Relaxed structures: Ta3TiVC5

In Ta3TiVC5, one Ta atom in 12 (site 3 of 3) was replaced by Zr or Hf. All runs used one cell of 40 atoms, in which the atoms and the lattice relaxed.

Ta3TiVC5 (R3m), relaxed in r2SCAN:
{"group": "R3m", "cell": {"a": 3.109, "c": 37.69}, "sites": [["C", "3a", 0, 0, 0.098], ["C", "3a", 0, 0, 0.3011], ["C", "3a", 0, 0, 0.499], ["C", "3a", 0, 0, 0.7027], ["C", "3a", 0, 0, 0.899], ["Ta", "3a", 0, 0, 0.0028], ["Ta", "3a", 0, 0, 0.5993], ["Ta", "3a", 0, 0, 0.7983], ["Ti", "3a", 0, 0, 0.1996], ["V", "3a", 0, 0, 0.4002]]}

Ta3TiVC5 (R3m), relaxed in PBEsol:
{"group": "R3m", "cell": {"a": 3.091, "c": 37.455}, "sites": [["C", "3a", 0, 0, 0.0977], ["C", "3a", 0, 0, 0.3011], ["C", "3a", 0, 0, 0.4992], ["C", "3a", 0, 0, 0.7031], ["C", "3a", 0, 0, 0.8987], ["Ta", "3a", 0, 0, 0.0028], ["Ta", "3a", 0, 0, 0.5993], ["Ta", "3a", 0, 0, 0.7984], ["Ti", "3a", 0, 0, 0.1995], ["V", "3a", 0, 0, 0.4002]]}

Ta3TiVC5 (R3m), relaxed in r2SCAN+SOC:
{"group": "R3m", "cell": {"a": 3.108, "c": 37.688}, "sites": [["C", "3a", 0, 0, 0.101], ["C", "3a", 0, 0, 0.2973], ["C", "3a", 0, 0, 0.501], ["C", "3a", 0, 0, 0.6989], ["C", "3a", 0, 0, 0.902], ["Ta", "3a", 0, 0, 0.2017], ["Ta", "3a", 0, 0, 0.4007], ["Ta", "3a", 0, 0, 0.9972], ["Ti", "3a", 0, 0, 0.8004], ["V", "3a", 0, 0, 0.5998]]}

Ta3TiVC5 (R3m), relaxed in HSE06:
{"group": "R3m", "cell": {"a": 3.095, "c": 37.493}, "sites": [["C", "3a", 0, 0, 0.0976], ["C", "3a", 0, 0, 0.3013], ["C", "3a", 0, 0, 0.4991], ["C", "3a", 0, 0, 0.7031], ["C", "3a", 0, 0, 0.8987], ["Ta", "3a", 0, 0, 0.003], ["Ta", "3a", 0, 0, 0.5993], ["Ta", "3a", 0, 0, 0.7981], ["Ti", "3a", 0, 0, 0.1996], ["V", "3a", 0, 0, 0.4003]]}

Ta3TiVC5 (R3m), relaxed in HSE03:
{"group": "R3m", "cell": {"a": 3.097, "c": 37.518}, "sites": [["C", "3a", 0, 0, 0.1013], ["C", "3a", 0, 0, 0.2969], ["C", "3a", 0, 0, 0.5009], ["C", "3a", 0, 0, 0.6988], ["C", "3a", 0, 0, 0.9024], ["Ta", "3a", 0, 0, 0.2019], ["Ta", "3a", 0, 0, 0.4006], ["Ta", "3a", 0, 0, 0.9971], ["Ti", "3a", 0, 0, 0.8005], ["V", "3a", 0, 0, 0.5997]]}

Zr substituting for Ta (site 3 of 3) in Ta3TiVC5 (R3m), 1 in 12, relaxed in r2SCAN:
{"group": "R3m", "cell": {"a": 6.235, "c": 37.804}, "sites": [["C", "3a", 0, 0, 0.0977], ["C", "3a", 0, 0, 0.3013], ["C", "3a", 0, 0, 0.4989], ["C", "3a", 0, 0, 0.7022], ["C", "3a", 0, 0, 0.8988], ["C", "9b", 0.0076, 0.5038, 0.8983], ["C", "9b", 0.1669, 0.3339, 0.8321], ["C", "9b", 0.1673, 0.3346, 0.4316], ["C", "9b", 0.1678, 0.3356, 0.0365], ["C", "9b", 0.1704, 0.3408, 0.6353], ["Ta", "3a", 0, 0, 0.0047], ["Ta", "3a", 0, 0, 0.7993], ["Ta", "9b", 0.0003, 0.5001, 0.5992], ["Ta", "9b", 0.1671, 0.3342, 0.1311], ["Ta", "9b", 0.1681, 0.3362, 0.3361], ["Ti", "3a", 0, 0, 0.1986], ["Ti", "9b", 0.1667, 0.3334, 0.5326], ["V", "3a", 0, 0, 0.3992], ["V", "9b", 0.0207, 0.5104, 0.4005], ["Zr", "3a", 0, 0, 0.5995]]}

Zr substituting for Ta (site 3 of 3) in Ta3TiVC5 (R3m), 1 in 12, relaxed in PBEsol:
{"group": "R3m", "cell": {"a": 6.196, "c": 37.557}, "sites": [["C", "3a", 0, 0, 0.1014], ["C", "3a", 0, 0, 0.2975], ["C", "3a", 0, 0, 0.5009], ["C", "3a", 0, 0, 0.6987], ["C", "3a", 0, 0, 0.9027], ["C", "9b", 0.0006, 0.5003, 0.5011], ["C", "9b", 0.0008, 0.5004, 0.902], ["C", "9b", 0.0017, 0.5008, 0.2964], ["C", "9b", 0.0072, 0.5036, 0.6981], ["C", "9b", 0.1702, 0.3405, 0.4352], ["Ta", "3a", 0, 0, 0.2009], ["Ta", "3a", 0, 0, 0.9955], ["Ta", "9b", 0.0009, 0.5004, 0.2021], ["Ta", "9b", 0.0025, 0.5013, 0.9972], ["Ta", "9b", 0.1668, 0.3336, 0.7341], ["Ti", "3a", 0, 0, 0.8014], ["Ti", "9b", 0.0002, 0.5001, 0.8008], ["V", "3a", 0, 0, 0.6005], ["V", "9b", 0.176, 0.352, 0.9329], ["Zr", "3a", 0, 0, 0.4005]]}

Zr substituting for Ta (site 3 of 3) in Ta3TiVC5 (R3m), 1 in 12, relaxed in r2SCAN+SOC:
{"group": "R3m", "cell": {"a": 6.233, "c": 37.794}, "sites": [["C", "3a", 0, 0, 0.0011], ["C", "3a", 0, 0, 0.1987], ["C", "3a", 0, 0, 0.4022], ["C", "3a", 0, 0, 0.6011], ["C", "3a", 0, 0, 0.7978], ["C", "9b", 0.0005, 0.5003, 0.0013], ["C", "9b", 0.0012, 0.5006, 0.4018], ["C", "9b", 0.0022, 0.5011, 0.7969], ["C", "9b", 0.0075, 0.5038, 0.1981], ["C", "9b", 0.1705, 0.341, 0.935], ["Ta", "3a", 0, 0, 0.4953], ["Ta", "3a", 0, 0, 0.7007], ["Ta", "9b", 0.0008, 0.5004, 0.7022], ["Ta", "9b", 0.0028, 0.5014, 0.4973], ["Ta", "9b", 0.1668, 0.3336, 0.2341], ["Ti", "3a", 0, 0, 0.3014], ["Ti", "9b", 0.0001, 0.5001, 0.3007], ["V", "3a", 0, 0, 0.1008], ["V", "9b", 0.1769, 0.3538, 0.4328], ["Zr", "3a", 0, 0, 0.9005]]}

Zr substituting for Ta (site 3 of 3) in Ta3TiVC5 (R3m), 1 in 12, relaxed in HSE06:
{"group": "R3m", "cell": {"a": 6.207, "c": 37.619}, "sites": [["C", "3a", 0, 0, 0.0011], ["C", "3a", 0, 0, 0.1986], ["C", "3a", 0, 0, 0.4027], ["C", "3a", 0, 0, 0.6015], ["C", "3a", 0, 0, 0.7978], ["C", "9b", 0.0008, 0.5004, 0.0012], ["C", "9b", 0.0017, 0.5009, 0.402], ["C", "9b", 0.0026, 0.5013, 0.7964], ["C", "9b", 0.0074, 0.5037, 0.198], ["C", "9b", 0.1702, 0.3403, 0.9352], ["Ta", "3a", 0, 0, 0.4949], ["Ta", "3a", 0, 0, 0.7005], ["Ta", "9b", 0.0007, 0.5003, 0.7026], ["Ta", "9b", 0.0031, 0.5015, 0.4971], ["Ta", "9b", 0.1668, 0.3337, 0.234], ["Ti", "3a", 0, 0, 0.3015], ["Ti", "9b", 0.1668, 0.3335, 0.634], ["V", "3a", 0, 0, 0.1009], ["V", "9b", 0.1795, 0.359, 0.4327], ["Zr", "3a", 0, 0, 0.9005]]}

Zr substituting for Ta (site 3 of 3) in Ta3TiVC5 (R3m), 1 in 12, relaxed in HSE03:
{"group": "R3m", "cell": {"a": 6.21, "c": 37.639}, "sites": [["C", "3a", 0, 0, 0.2023], ["C", "3a", 0, 0, 0.3986], ["C", "3a", 0, 0, 0.5973], ["C", "3a", 0, 0, 0.8014], ["C", "3a", 0, 0, 0.9989], ["C", "9b", 0.007, 0.5035, 0.3981], ["C", "9b", 0.1671, 0.3341, 0.3322], ["C", "9b", 0.1675, 0.335, 0.9313], ["C", "9b", 0.1679, 0.3359, 0.5369], ["C", "9b", 0.1704, 0.3407, 0.1353], ["Ta", "3a", 0, 0, 0.2994], ["Ta", "3a", 0, 0, 0.505], ["Ta", "9b", 0.0004, 0.5002, 0.0993], ["Ta", "9b", 0.167, 0.3341, 0.6308], ["Ta", "9b", 0.1681, 0.3363, 0.8361], ["Ti", "3a", 0, 0, 0.6985], ["Ti", "9b", 0.0001, 0.5001, 0.6993], ["V", "3a", 0, 0, 0.8991], ["V", "9b", 0.0245, 0.5122, 0.9006], ["Zr", "3a", 0, 0, 0.0995]]}

Hf substituting for Ta (site 3 of 3) in Ta3TiVC5 (R3m), 1 in 12, relaxed in r2SCAN:
{"group": "R3m", "cell": {"a": 6.23, "c": 37.776}, "sites": [["C", "3a", 0, 0, 0.0977], ["C", "3a", 0, 0, 0.3013], ["C", "3a", 0, 0, 0.4989], ["C", "3a", 0, 0, 0.7022], ["C", "3a", 0, 0, 0.8988], ["C", "9b", 0.0054, 0.5027, 0.8986], ["C", "9b", 0.1671, 0.3341, 0.8322], ["C", "9b", 0.1673, 0.3346, 0.4315], ["C", "9b", 0.1676, 0.3352, 0.0364], ["C", "9b", 0.1693, 0.3387, 0.635], ["Hf", "3a", 0, 0, 0.5995], ["Ta", "3a", 0, 0, 0.0045], ["Ta", "3a", 0, 0, 0.7994], ["Ta", "9b", 0.0003, 0.5001, 0.5992], ["Ta", "9b", 0.1671, 0.3342, 0.1312], ["Ta", "9b", 0.1681, 0.3362, 0.336], ["Ti", "3a", 0, 0, 0.1987], ["Ti", "9b", 0, 0.5, 0.1994], ["V", "3a", 0, 0, 0.3991], ["V", "9b", 0.0202, 0.5101, 0.4005]]}

Hf substituting for Ta (site 3 of 3) in Ta3TiVC5 (R3m), 1 in 12, relaxed in r2SCAN+SOC:
{"group": "R3m", "cell": {"a": 6.228, "c": 37.766}, "sites": [["C", "3a", 0, 0, 0.1011], ["C", "3a", 0, 0, 0.2978], ["C", "3a", 0, 0, 0.5011], ["C", "3a", 0, 0, 0.6987], ["C", "3a", 0, 0, 0.9023], ["C", "9b", 0.0008, 0.5004, 0.5012], ["C", "9b", 0.0012, 0.5006, 0.9018], ["C", "9b", 0.0018, 0.5009, 0.297], ["C", "9b", 0.0053, 0.5027, 0.6984], ["C", "9b", 0.1693, 0.3387, 0.4347], ["Hf", "3a", 0, 0, 0.4005], ["Ta", "3a", 0, 0, 0.2006], ["Ta", "3a", 0, 0, 0.9956], ["Ta", "9b", 0.0008, 0.5004, 0.2022], ["Ta", "9b", 0.0028, 0.5014, 0.9973], ["Ta", "9b", 0.1668, 0.3336, 0.7341], ["Ti", "3a", 0, 0, 0.8013], ["Ti", "9b", 0.1667, 0.3334, 0.1339], ["V", "3a", 0, 0, 0.6009], ["V", "9b", 0.1767, 0.3534, 0.9329]]}

Hf substituting for Ta (site 3 of 3) in Ta3TiVC5 (R3m), 1 in 12, relaxed in HSE06:
{"group": "R3m", "cell": {"a": 6.204, "c": 37.6}, "sites": [["C", "3a", 0, 0, 0.1015], ["C", "3a", 0, 0, 0.2978], ["C", "3a", 0, 0, 0.501], ["C", "3a", 0, 0, 0.6986], ["C", "3a", 0, 0, 0.9027], ["C", "9b", 0.0011, 0.5005, 0.5011], ["C", "9b", 0.0018, 0.5009, 0.902], ["C", "9b", 0.0023, 0.5012, 0.2965], ["C", "9b", 0.0059, 0.503, 0.6982], ["C", "9b", 0.1694, 0.3388, 0.435], ["Hf", "3a", 0, 0, 0.4005], ["Ta", "3a", 0, 0, 0.2005], ["Ta", "3a", 0, 0, 0.9951], ["Ta", "9b", 0.0007, 0.5003, 0.2025], ["Ta", "9b", 0.0031, 0.5016, 0.9972], ["Ta", "9b", 0.1669, 0.3337, 0.7341], ["Ti", "3a", 0, 0, 0.8014], ["Ti", "9b", 0.1668, 0.3336, 0.134], ["V", "3a", 0, 0, 0.601], ["V", "9b", 0.1794, 0.3588, 0.9328]]}

Hf substituting for Ta (site 3 of 3) in Ta3TiVC5 (R3m), 1 in 12, relaxed in HSE03:
{"group": "R3m", "cell": {"a": 6.207, "c": 37.619}, "sites": [["C", "3a", 0, 0, 0.1014], ["C", "3a", 0, 0, 0.2977], ["C", "3a", 0, 0, 0.501], ["C", "3a", 0, 0, 0.6986], ["C", "3a", 0, 0, 0.9027], ["C", "9b", 0.001, 0.5005, 0.5011], ["C", "9b", 0.0017, 0.5009, 0.902], ["C", "9b", 0.0022, 0.5011, 0.2965], ["C", "9b", 0.0058, 0.5029, 0.6982], ["C", "9b", 0.1694, 0.3388, 0.435], ["Hf", "3a", 0, 0, 0.4005], ["Ta", "3a", 0, 0, 0.2005], ["Ta", "3a", 0, 0, 0.9952], ["Ta", "9b", 0.0007, 0.5004, 0.2025], ["Ta", "9b", 0.003, 0.5015, 0.9972], ["Ta", "9b", 0.1668, 0.3337, 0.734], ["Ti", "3a", 0, 0, 0.8014], ["Ti", "9b", 0.1668, 0.3335, 0.134], ["V", "3a", 0, 0, 0.6009], ["V", "9b", 0.1788, 0.3575, 0.9328]]}
